Relaxed structures: Hf3Zr2N5

A uniaxial stress strained Hf3Zr2N5 along [1-100]. Positive strain is tensile. Indices refer to the conventional cell of the ordered crystal (R-3m). On the cubic axes of the simpler crystal in which Zr and Hf aren't told apart, [1-100] is of the type <211>. The atoms and the rest of the lattice relaxed, so that the only stress is the imposed one.

Hf3Zr2N5 (R-3m), -2% uniaxial strain along [1-100], relaxed in r2SCAN (VASP):
{"group": "C2/m", "cell": {"a": 5.446, "b": 3.224, "c": 13.385, "beta": 98.16}, "sites": [["Hf", "2a", 0, 0, 0], ["Hf", "4i", 0.2009, 0, 0.6006], ["N", "2d", 0, 0.5, 0.5], ["N", "4i", 0.1021, 0, 0.3068], ["N", "4i", 0.1983, 0.5, 0.0948], ["Zr", "4i", 0.0993, 0.5, 0.7986]]}

Hf3Zr2N5 (R-3m), -2% uniaxial strain along [1-100], relaxed in PBEsol (VASP):
{"group": "C2/m", "cell": {"a": 5.417, "b": 3.207, "c": 13.289, "beta": 98.23}, "sites": [["Hf", "2a", 0, 0, 0], ["Hf", "4i", 0.2006, 0, 0.6003], ["N", "2d", 0, 0.5, 0.5], ["N", "4i", 0.1017, 0, 0.3052], ["N", "4i", 0.1987, 0.5, 0.096], ["Zr", "4i", 0.0995, 0.5, 0.7989]]}

Hf3Zr2N5 (R-3m), -1% uniaxial strain along [1-100], relaxed in r2SCAN (VASP):
{"group": "C2/m", "cell": {"a": 5.501, "b": 3.216, "c": 13.339, "beta": 98.08}, "sites": [["Hf", "2a", 0, 0, 0], ["Hf", "4i", 0.2006, 0, 0.6006], ["N", "2d", 0, 0.5, 0.5], ["N", "4i", 0.1022, 0, 0.3068], ["N", "4i", 0.1983, 0.5, 0.0948], ["Zr", "4i", 0.0994, 0.5, 0.7986]]}

Hf3Zr2N5 (R-3m), -1% uniaxial strain along [1-100], relaxed in PBEsol (VASP):
{"group": "C2/m", "cell": {"a": 5.473, "b": 3.2, "c": 13.241, "beta": 98.13}, "sites": [["Hf", "2a", 0, 0, 0], ["Hf", "4i", 0.2004, 0, 0.6003], ["N", "2d", 0, 0.5, 0.5], ["N", "4i", 0.1017, 0, 0.3052], ["N", "4i", 0.1987, 0.5, 0.096], ["Zr", "4i", 0.0995, 0.5, 0.7989]]}

Hf3Zr2N5 (R-3m), +1% uniaxial strain along [1-100], relaxed in r2SCAN (VASP):
{"group": "C2/m", "cell": {"a": 5.612, "b": 3.2, "c": 13.247, "beta": 97.95}, "sites": [["Hf", "2a", 0, 0, 0], ["Hf", "4i", 0.1999, 0, 0.6008], ["N", "2d", 0, 0.5, 0.5], ["N", "4i", 0.1023, 0, 0.3067], ["N", "4i", 0.1983, 0.5, 0.095], ["Zr", "4i", 0.0996, 0.5, 0.7985]]}

Hf3Zr2N5 (R-3m), +1% uniaxial strain along [1-100], relaxed in PBEsol (VASP):
{"group": "C2/m", "cell": {"a": 5.583, "b": 3.184, "c": 13.146, "beta": 97.95}, "sites": [["Hf", "2a", 0, 0, 0], ["Hf", "4i", 0.1999, 0, 0.6004], ["N", "2d", 0, 0.5, 0.5], ["N", "4i", 0.1018, 0, 0.3051], ["N", "4i", 0.1987, 0.5, 0.0961], ["Zr", "4i", 0.0997, 0.5, 0.7989]]}

Hf3Zr2N5 (R-3m), +2% uniaxial strain along [1-100], relaxed in r2SCAN (VASP):
{"group": "C2/m", "cell": {"a": 5.668, "b": 3.194, "c": 13.204, "beta": 97.92}, "sites": [["Hf", "2a", 0, 0, 0], ["Hf", "4i", 0.1996, 0, 0.6009], ["N", "2d", 0, 0.5, 0.5], ["N", "4i", 0.1024, 0, 0.3066], ["N", "4i", 0.1982, 0.5, 0.095], ["Zr", "4i", 0.0997, 0.5, 0.7985]]}

Hf3Zr2N5 (R-3m), +2% uniaxial strain along [1-100], relaxed in PBEsol (VASP):
{"group": "C2/m", "cell": {"a": 5.638, "b": 3.178, "c": 13.1, "beta": 97.9}, "sites": [["Hf", "2a", 0, 0, 0], ["Hf", "4i", 0.1997, 0, 0.6005], ["N", "2d", 0, 0.5, 0.5], ["N", "4i", 0.1018, 0, 0.3051], ["N", "4i", 0.1987, 0.5, 0.0961], ["Zr", "4i", 0.0998, 0.5, 0.7989]]}

Hf3Zr2N5 (R-3m), +2% uniaxial strain along [1-100], other dimensions held, relaxed in r2SCAN (VASP):
{"group": "C2/m", "cell": {"a": 5.668, "b": 3.208, "c": 13.297, "beta": 98.17}, "sites": [["Hf", "2a", 0, 0, 0], ["Hf", "4i", 0.1996, 0, 0.6009], ["N", "2d", 0, 0.5, 0.5], ["N", "4i", 0.1024, 0, 0.3069], ["N", "4i", 0.1982, 0.5, 0.0948], ["Zr", "4i", 0.0998, 0.5, 0.7984]]}

Hf3Zr2N5 (R-3m), +2% uniaxial strain along [1-100], other dimensions held, relaxed in PBEsol (VASP):
{"group": "C2/m", "cell": {"a": 5.638, "b": 3.192, "c": 13.198, "beta": 98.19}, "sites": [["Hf", "2a", 0, 0, 0], ["Hf", "4i", 0.1997, 0, 0.6005], ["N", "2d", 0, 0.5, 0.5], ["N", "4i", 0.1018, 0, 0.3053], ["N", "4i", 0.1987, 0.5, 0.096], ["Zr", "4i", 0.0998, 0.5, 0.7988]]}
